Relaxed structures: Fe3Pt

Biaxial strain was applied to Fe3Pt in the (111) plane. Positive strain is tensile. The atoms and the rest of the lattice relaxed, so that the only stress is the imposed one.

Fe3Pt (Pm-3m), spin-polarized, relaxed in LDA (VASP) (doubtful):
{"group": "Pm-3m", "cell": {"a": 3.527}, "sites": [["Fe", "3c", 0, 0.5, 0.5], ["Pt", "1a", 0, 0, 0]]}

Fe3Pt (Pm-3m), -3% biaxial strain in the (111) plane, spin-polarized, relaxed in r2SCAN (our DFT code):
{"group": "R-3m", "cell": {"a": 5.137, "c": 6.723}, "sites": [["Fe", "9e", 0, 0.5, 0], ["Pt", "3a", 0, 0, 0]]}

Fe3Pt (Pm-3m), -3% biaxial strain in the (111) plane, spin-polarized, relaxed in PBEsol (our DFT code):
{"group": "R-3m", "cell": {"a": 5.038, "c": 6.49}, "sites": [["Fe", "9e", 0, 0.5, 0], ["Pt", "3a", 0, 0, 0]]}

Fe3Pt (Pm-3m), -3% biaxial strain in the (111) plane, spin-polarized, relaxed in LDA (VASP) (doubtful):
{"group": "R-3m", "cell": {"a": 4.839, "c": 6.192}, "sites": [["Fe", "9e", 0, 0.5, 0], ["Pt", "3a", 0, 0, 0]]}

Fe3Pt (Pm-3m), -3% biaxial strain in the (111) plane, spin-polarized, relaxed in HSE06 (our DFT code) (doubtful: the cells may be in different spin or electronic states, so their differences needn't come from the stated change):
{"group": "R-3m", "cell": {"a": 5.185, "c": 6.794}, "sites": [["Fe", "9e", 0, 0.5, 0], ["Pt", "3a", 0, 0, 0]]}

Fe3Pt (Pm-3m), -1.5% biaxial strain in the (111) plane, spin-polarized, relaxed in r2SCAN (our DFT code):
{"group": "R-3m", "cell": {"a": 5.216, "c": 6.65}, "sites": [["Fe", "9e", 0, 0.5, 0], ["Pt", "3a", 0, 0, 0]]}

Fe3Pt (Pm-3m), -1.5% biaxial strain in the (111) plane, spin-polarized, relaxed in PBEsol (our DFT code):
{"group": "R-3m", "cell": {"a": 5.116, "c": 6.424}, "sites": [["Fe", "9e", 0, 0.5, 0], ["Pt", "3a", 0, 0, 0]]}

Fe3Pt (Pm-3m), -1.5% biaxial strain in the (111) plane, spin-polarized, relaxed in LDA (VASP) (doubtful):
{"group": "R-3m", "cell": {"a": 4.914, "c": 6.15}, "sites": [["Fe", "9e", 0, 0.5, 0], ["Pt", "3a", 0, 0, 0]]}

Fe3Pt (Pm-3m), -1.5% biaxial strain in the (111) plane, spin-polarized, relaxed in HSE06 (our DFT code) (doubtful: the cells may be in different spin or electronic states, so their differences needn't come from the stated change):
{"group": "R-3m", "cell": {"a": 5.265, "c": 6.744}, "sites": [["Fe", "9e", 0, 0.5, 0], ["Pt", "3a", 0, 0, 0]]}

Fe3Pt (Pm-3m), +1.5% biaxial strain in the (111) plane, spin-polarized, relaxed in r2SCAN (our DFT code):
{"group": "R-3m", "cell": {"a": 5.375, "c": 6.281}, "sites": [["Fe", "9e", 0, 0.5, 0], ["Pt", "3a", 0, 0, 0]]}

Fe3Pt (Pm-3m), +1.5% biaxial strain in the (111) plane, spin-polarized, relaxed in PBEsol (our DFT code):
{"group": "R-3m", "cell": {"a": 5.272, "c": 6.293}, "sites": [["Fe", "9e", 0, 0.5, 0], ["Pt", "3a", 0, 0, 0]]}

Fe3Pt (Pm-3m), +1.5% biaxial strain in the (111) plane, spin-polarized, relaxed in HSE06 (our DFT code) (doubtful: the cells may be in different spin or electronic states, so their differences needn't come from the stated change):
{"group": "R-3m", "cell": {"a": 5.426, "c": 6.277}, "sites": [["Fe", "9e", 0, 0.5, 0], ["Pt", "3a", 0, 0, 0]]}

Fe3Pt (Pm-3m), +3% biaxial strain in the (111) plane, spin-polarized, relaxed in r2SCAN (our DFT code):
{"group": "R-3m", "cell": {"a": 5.455, "c": 6.195}, "sites": [["Fe", "9e", 0, 0.5, 0], ["Pt", "3a", 0, 0, 0]]}

Fe3Pt (Pm-3m), +3% biaxial strain in the (111) plane, spin-polarized, relaxed in PBEsol (our DFT code):
{"group": "R-3m", "cell": {"a": 5.35, "c": 6.213}, "sites": [["Fe", "9e", 0, 0.5, 0], ["Pt", "3a", 0, 0, 0]]}

Fe3Pt (Pm-3m), +3% biaxial strain in the (111) plane, spin-polarized, relaxed in HSE06 (our DFT code) (doubtful: the cells may be in different spin or electronic states, so their differences needn't come from the stated change):
{"group": "R-3m", "cell": {"a": 5.506, "c": 6.223}, "sites": [["Fe", "9e", 0, 0.5, 0], ["Pt", "3a", 0, 0, 0]]}

Fe3Pt (Pm-3m), +3% biaxial strain in the (111) plane, other dimensions held, spin-polarized, relaxed in r2SCAN (our DFT code):
{"group": "R-3m", "cell": {"a": 5.455, "c": 6.486}, "sites": [["Fe", "9e", 0, 0.5, 0], ["Pt", "3a", 0, 0, 0]]}

Fe3Pt (Pm-3m), +3% biaxial strain in the (111) plane, other dimensions held, spin-polarized, relaxed in PBEsol (our DFT code):
{"group": "R-3m", "cell": {"a": 5.35, "c": 6.361}, "sites": [["Fe", "9e", 0, 0.5, 0], ["Pt", "3a", 0, 0, 0]]}

Fe3Pt (Pm-3m), +3% biaxial strain in the (111) plane, other dimensions held, spin-polarized, relaxed in LDA (VASP) (doubtful):
{"group": "R-3m", "cell": {"a": 5.138, "c": 6.11}, "sites": [["Fe", "9e", 0, 0.5, 0], ["Pt", "3a", 0, 0, 0]]}

Fe3Pt (Pm-3m), +3% biaxial strain in the (111) plane, other dimensions held, spin-polarized, relaxed in HSE06 (our DFT code) (doubtful: the cells may be in different spin or electronic states, so their differences needn't come from the stated change):
{"group": "R-3m", "cell": {"a": 5.506, "c": 6.547}, "sites": [["Fe", "9e", 0, 0.5, 0], ["Pt", "3a", 0, 0, 0]]}
